Computed properties of Li2GeSe2S (Cc)

Li2GeSe2S was derived from Cu2GeS3 (Cc) by replacing Cu by Li, then replacing 66.7% of the S by Se in an ordered pattern.

Structure relaxed by PBE in the program GPAW. Also run on that structure: the hybrid HSEsol (VASP). Relaxed separately: the machine-learned potential PET-MAD-S 1.6.

Computing times, on virtual CPUs of a shared Intel Xeon (Granite Rapids) server
Method | k-points | One run
PBE (GPAW) | 4×4×4 | 87 s on 2 CPUs
r2SCAN (our DFT code) | 4×4×4 | not given
HSEsol (VASP) | 3×3×2 | not given
PET-MAD-S 1.6 | n/a | under 1 s on 1 CPU
One run is the wall time to compute the 12-atom cell from scratch, at fixed geometry with those k-points, plus any analysis of its bands, orbitals and charges, which differs between methods.

The formation energy's elemental references include the S8 molecule.

data_Li2GeSe2S
_symmetry_space_group_name_H-M 'Cc'
_symmetry_Int_Tables_number 9
_cell_length_a 6.834
_cell_length_b 12.603
_cell_length_c 6.6
_cell_angle_alpha 90
_cell_angle_beta 103.6
_cell_angle_gamma 90
loop_
_atom_site_label
_atom_site_fract_x
_atom_site_fract_y
_atom_site_fract_z
Se1 0.0052 0.7326 0.0154
Se2 0.0108 0.0827 0.0448
S1 0.4928 0.0674 0.4822
Li1 0.3805 0.4062 0.1455
Li2 0.3835 0.2374 0.6275
Ge1 0.3611 0.0802 0.1196

Li has 1 S at 2.53 to 2.64 and 3 Se at 2.50 to 2.58 Å; Ge has 2 S at 2.34 to 2.36 and 2 Se at 2.33 Å.

Property | Method and value
Band gap (eV) | PBE gives 1.68, HSEsol gives 2.60
Formation energy (eV/atom) | PBE gives −0.813, PET-MAD-S 1.6 gives −0.941
Volume per atom (Å³) | PBE gives 23.02, PET-MAD-S 1.6 gives 22.45
Bulk modulus (GPa) | PET-MAD-S 1.6 gives 32

In PBE the gap is nearly direct; the valence edge is mainly Se p.

At 0 K, PET-MAD-S 1.6 finds no imaginary vibration in a supercell of 24 atoms. Its PBE energy of mixing from Li2GeS3 and Li2GeSe3 in the Cc structure is +20 meV/atom.